Trigonal RbCuF6 from first principles

This crystal was built from CsAuF6 (R-3) by replacing Au by Cu, then replacing Cs by Rb.

How was it computed?
We optimised the atoms and lattice with plane-wave HSE06 in our DFT code, keeping the symmetry. We then ran PBEsol+U (Quantum ESPRESSO; U = 5.5 eV on Cu 3d with atomic projectors) on the result. For comparison we relaxed it with r2SCAN (our DFT code).

Computing times, on virtual CPUs of a shared AMD EPYC server
Method | k-points | One run
HSE06 (our DFT code) | 5×5×5 | 39 s on 2 CPUs
r2SCAN (our DFT code) | 5×5×5 | 22 s on 1 CPU
PBEsol+U (Quantum ESPRESSO) | 5×5×5 | not given
r2SCAN+D3(BJ) (GPAW) | 5×5×5 | not given
MS1 (VASP) | 5×5×5 | not given
B1WC (VASP) | 3×3×3 | not given
One run is the wall time to compute the 8-atom cell from scratch, at fixed geometry with those k-points, plus any analysis of its bands, orbitals and charges, which differs between methods. Semilocal runs correct the energies, forces and stresses of B1WC (VASP) for a coarse k-mesh, and a single run's time leaves them out.

What does the calculation predict?
Property | Method and value
Band gap (eV) | HSE06 gives 2.85, r2SCAN gives 1.29, PBEsol+U gives 0.85
Formation energy (eV/atom) | HSE06 gives −1.339, r2SCAN gives −1.634
Volume per atom (Å³) | HSE06 gives 16.08, r2SCAN gives 14.64
Bulk modulus (GPa) | HSE06 gives 12, r2SCAN gives 19
Shear modulus (GPa) | HSE06 gives 5, r2SCAN gives 7
Debye temperature from elasticity (K) | HSE06 gives 163, r2SCAN gives 189

In VASP, PBEsol gives a band gap of 0.71 eV (while in our DFT code it gives 0.83 eV) and a volume per atom of 14.71 Å³ (while in our DFT code it gives 15.06 Å³). Local-orbital LDA in the program SIESTA disagrees on the volume per atom, giving 12.41 Å³.

What is known of its stability?
At 0 K, PBEsol in our DFT code finds no imaginary vibration at the zone centre, though PBEsol in the program VASP finds almost no stiffness against one strain.

Where are the atoms?
The crystal is trigonal (R-3). Its primitive cell in POSCAR format:
RbCuF6
1.0
0 -2.505 4.4465
-3.8508 -2.505 -2.2232
3.8508 -2.505 -2.2232
F Rb Cu
6 1 1
Direct
0.7048 0.7767 0.4274
0.2952 0.2233 0.5726
0.4274 0.7048 0.7767
0.5726 0.2952 0.2233
0.7767 0.4274 0.7048
0.2233 0.5726 0.2952
0 0 0
0.5 0.5 0.5

Cu has 6 F at 1.75 Å.